Relaxed structures: B5P2AsSb2

Films of B5P2AsSb2 with (010) faces were cut to different thicknesses. Each has the bulk's composition, and bare surfaces. Indices refer to the conventional cell of the ordered crystal (Imm2). On the tetragonal axes of the simpler crystal in which P and As aren't told apart, (010) is of the type {100}. The in-plane lattice was held at the bulk's, and all atoms relaxed.

The (010) surface of B5P2AsSb2 (Imm2), 3.4 Å film, relaxed in r2SCAN:
20
Lattice="3.4347 0 0 0 24.519 0 0 0 14.7098" pbc="T T F"
P 1.717 8.807 3.922
B 0 9.674 3.968
Sb 0 11.874 3.953
Sb 0 5.74 4.104
B 1.717 6.999 4.214
B 1.717 12.588 5.003
B 0 4.26 5.715
P 1.717 13.942 6.229
As 1.717 3.546 6.354
B 0 14.517 6.885
B 1.717 2.258 7.825
As 0 15.806 8.356
P 0 1.682 8.481
B 1.717 16.52 8.995
B 0 0.329 9.707
B 0 19.258 10.496
Sb 1.717 17.999 10.606
B 1.717 21.934 10.742
P 0 21.066 10.787
Sb 1.717 24.133 10.757

The (010) surface of B5P2AsSb2 (Imm2), 3.4 Å film, relaxed in PBEsol:
20
Lattice="3.4174 0 0 0 24.4065 0 0 0 14.7098" pbc="T T F"
P 1.709 8.766 3.83
B 0 9.625 3.887
Sb 0 11.809 3.954
Sb 0 5.716 4.133
B 1.709 6.967 4.169
B 1.709 12.535 4.984
B 0 4.233 5.719
P 1.709 13.89 6.209
As 1.709 3.527 6.366
B 0 14.456 6.864
B 1.709 2.253 7.846
As 0 15.73 8.344
P 0 1.687 8.501
B 1.709 16.436 8.991
B 0 0.332 9.725
B 0 19.17 10.541
Sb 1.709 17.919 10.577
B 1.709 21.829 10.823
Sb 1.709 24.012 10.756
P 0 20.969 10.88

The (010) surface of B5P2AsSb2 (Imm2), 5.1 Å film, relaxed in r2SCAN (doubtful: the cells may differ in a second way, such as a distortion that only some of them made, so their differences needn't come from the stated change):
30
Lattice="3.4347 0 0 0 24.519 0 0 0 16.4197" pbc="T T F"
Sb 0 6.179 6.223
Sb 0 11.083 6.184
As 0 15.783 6.303
P 0 1.375 6.435
P 0 20.865 6.435
B 1.717 16.774 6.781
B 1.717 21.765 6.806
B 1.717 2.26 6.857
B 1.717 12.219 7.054
B 1.717 7.272 7.161
B 0 0.452 8.21
As 1.717 3.789 8.21
B 0 4.914 8.21
P 1.717 8.829 8.21
B 0 9.873 8.21
P 1.717 13.696 8.21
B 0 14.771 8.21
Sb 1.717 18.477 8.21
B 0 19.947 8.21
Sb 1.717 23.496 8.21
B 1.717 7.272 9.258
B 1.717 12.219 9.366
B 1.717 2.26 9.563
B 1.717 16.774 9.639
B 1.717 21.765 9.614
P 0 1.375 9.984
P 0 20.865 9.984
As 0 15.783 10.117
Sb 0 6.179 10.196
Sb 0 11.083 10.236

The (010) surface of B5P2AsSb2 (Imm2), 5.1 Å film, relaxed in PBEsol (doubtful: the cells may differ in a second way, such as a distortion that only some of them made, so their differences needn't come from the stated change):
30
Lattice="3.4174 0 0 0 24.4065 0 0 0 16.4197" pbc="T T F"
Sb 0 6.133 6.22
Sb 0 11.029 6.207
As 0 15.717 6.298
P 0 1.37 6.431
P 0 20.775 6.43
B 1.709 16.702 6.802
B 1.709 21.664 6.829
B 1.709 2.242 6.875
B 1.709 12.129 7.144
B 1.709 7.203 7.201
B 0 0.472 8.21
As 1.709 3.782 8.21
B 0 4.904 8.21
P 1.709 8.788 8.21
B 0 9.815 8.21
P 1.709 13.673 8.21
B 0 14.731 8.21
Sb 1.709 18.41 8.21
B 0 19.886 8.21
Sb 1.709 23.402 8.21
B 1.709 7.203 9.219
B 1.709 12.129 9.275
B 1.709 2.242 9.545
B 1.709 16.702 9.618
B 1.709 21.664 9.591
P 0 1.37 9.988
P 0 20.775 9.989
As 0 15.717 10.121
Sb 0 6.133 10.199
Sb 0 11.029 10.212

The (010) surface of B5P2AsSb2 (Imm2), 6.8 Å film, relaxed in r2SCAN:
40
Lattice="3.4347 0 0 0 24.519 0 0 0 18.1295" pbc="T T F"
P 0 20.735 6.012
P 0 1.676 6.084
B 1.717 21.677 6.25
Sb 0 6.557 6.454
B 1.717 2.523 6.618
As 0 15.338 6.577
Sb 0 10.959 6.824
B 1.717 16.421 6.809
B 1.717 7.54 7.397
Sb 1.717 23.507 7.452
B 0 0.363 7.576
B 1.717 12.103 7.551
B 0 19.716 7.704
Sb 1.717 18.347 7.851
As 1.717 3.876 8.093
B 0 5.009 8.245
B 0 14.579 8.587
P 1.717 13.528 8.785
P 1.717 8.71 8.881
B 0 9.764 8.894
P 0 20.969 9.248
B 1.717 22.024 9.236
P 0 1.268 9.344
B 1.717 2.32 9.543
B 1.717 17.268 9.884
As 0 16.136 10.036
Sb 0 6.087 10.278
B 1.717 7.457 10.425
B 1.717 12.623 10.554
B 0 24.363 10.579
Sb 0 11.248 10.677
B 0 19.8 10.733
B 0 4.162 11.321
Sb 1.717 23.219 11.306
B 0 14.783 11.511
As 1.717 3.078 11.552
Sb 1.717 18.816 11.675
B 0 9.418 11.88
P 1.717 13.935 12.045
P 1.717 8.476 12.117

The (010) surface of B5P2AsSb2 (Imm2), 6.8 Å film, relaxed in PBEsol:
40
Lattice="3.4174 0 0 0 24.4065 0 0 0 18.1295" pbc="T T F"
P 0 20.627 5.923
P 0 1.766 6.013
B 1.709 21.558 6.151
Sb 0 6.607 6.532
B 1.709 2.584 6.576
As 0 15.155 6.663
B 1.709 16.247 6.857
Sb 0 10.844 6.985
Sb 1.709 23.42 7.29
B 0 0.395 7.431
B 1.709 7.568 7.515
B 0 19.592 7.589
B 1.709 12.005 7.707
Sb 1.709 18.222 7.783
As 1.709 3.903 8.076
B 0 5.033 8.279
B 0 14.489 8.691
P 1.709 13.445 8.916
P 1.709 8.672 9.042
B 1.709 21.931 9.05
B 0 9.728 9.08
P 0 20.875 9.087
P 0 1.242 9.213
B 1.709 2.286 9.438
B 1.709 17.237 9.85
As 0 16.107 10.054
Sb 0 6.019 10.346
B 0 24.208 10.422
B 1.709 7.389 10.541
B 0 19.771 10.614
B 1.709 12.598 10.699
Sb 0 11.217 10.839
Sb 1.709 23.047 11.145
B 0 4.043 11.273
As 1.709 2.952 11.467
B 0 14.788 11.554
Sb 1.709 18.811 11.597
B 0 9.355 11.979
P 1.709 13.969 12.116
P 1.709 8.424 12.206
